Relaxed structures: Ti2VAu

The crystal structure of Ti2VAu was changed from P42/mmc to Ama2 or P4/mmm. The composition was held, and the atoms and the lattice relaxed within each structure's symmetry.

Ti2VAu (P42/mmc), relaxed in PBEsol (our DFT code):
{"group": "P4_2/mmc", "cell": {"a": 4.963, "c": 4.951}, "sites": [["Au", "2c", 0, 0.5, 0], ["Ti", "4j", 0, 0.2535, 0.5], ["V", "2f", 0.5, 0.5, 0.25]]}

Ti2VAu (P42/mmc), relaxed in vdW-DF3-opt1 (Quantum ESPRESSO):
{"group": "P4_2/mmc", "cell": {"a": 4.972, "c": 4.958}, "sites": [["Au", "2c", 0, 0.5, 0], ["Ti", "4j", 0, 0.2534, 0.5], ["V", "2f", 0.5, 0.5, 0.25]]}

Ti2VAu (P42/mmc), relaxed in HSE06 (our DFT code):
{"group": "P4_2/mmc", "cell": {"a": 5.003, "c": 4.955}, "sites": [["Au", "2c", 0, 0.5, 0], ["Ti", "4j", 0, 0.2521, 0.5], ["V", "2f", 0.5, 0.5, 0.25]]}

Ti2VAu (Ama2), relaxed in PBEsol (our DFT code):
{"group": "Ama2", "cell": {"a": 4.966, "b": 7.022, "c": 6.995}, "sites": [["Au", "4b", 0.25, 0.2531, 0.7555], ["Ti", "4a", 0, 0, 0.0003], ["Ti", "4b", 0.25, 0.1266, 0.3834], ["V", "4b", 0.25, 0.3789, 0.1335]]}

Ti2VAu (Ama2), relaxed in vdW-DF3-opt1 (Quantum ESPRESSO):
{"group": "Ama2", "cell": {"a": 4.976, "b": 7.036, "c": 7.005}, "sites": [["Au", "4b", 0.25, 0.2537, 0.7555], ["Ti", "4a", 0, 0, 0], ["Ti", "4b", 0.25, 0.1267, 0.3835], ["V", "4b", 0.25, 0.379, 0.1337]]}

Ti2VAu (Ama2), relaxed in HSE06 (our DFT code):
{"group": "Ama2", "cell": {"a": 5.013, "b": 7.051, "c": 7.031}, "sites": [["Au", "4b", 0.25, 0.2511, 0.7557], ["Ti", "4a", 0, 0, 0.0012], ["Ti", "4b", 0.25, 0.1264, 0.3827], ["V", "4b", 0.25, 0.3763, 0.1331]]}

Ti2VAu (P4/mmm), relaxed in r2SCAN (our DFT code):
{"group": "P4/mmm", "cell": {"a": 3.151, "c": 6.371}, "sites": [["Au", "1d", 0.5, 0.5, 0.5], ["Ti", "2g", 0, 0, 0.2289], ["V", "1c", 0.5, 0.5, 0]]}

Ti2VAu (P4/mmm), relaxed in PBEsol (our DFT code):
{"group": "P4/mmm", "cell": {"a": 3.128, "c": 6.306}, "sites": [["Au", "1d", 0.5, 0.5, 0.5], ["Ti", "2g", 0, 0, 0.2287], ["V", "1c", 0.5, 0.5, 0]]}

Ti2VAu (P4/mmm), relaxed in vdW-DF3-opt1 (Quantum ESPRESSO):
{"group": "P4/mmm", "cell": {"a": 3.122, "c": 6.358}, "sites": [["Au", "1d", 0.5, 0.5, 0.5], ["Ti", "2g", 0, 0, 0.227], ["V", "1c", 0.5, 0.5, 0]]}

Ti2VAu (P4/mmm), relaxed in HSE06 (our DFT code):
{"group": "P4/mmm", "cell": {"a": 3.128, "c": 6.431}, "sites": [["Au", "1d", 0.5, 0.5, 0.5], ["Ti", "2g", 0, 0, 0.2269], ["V", "1c", 0.5, 0.5, 0]]}
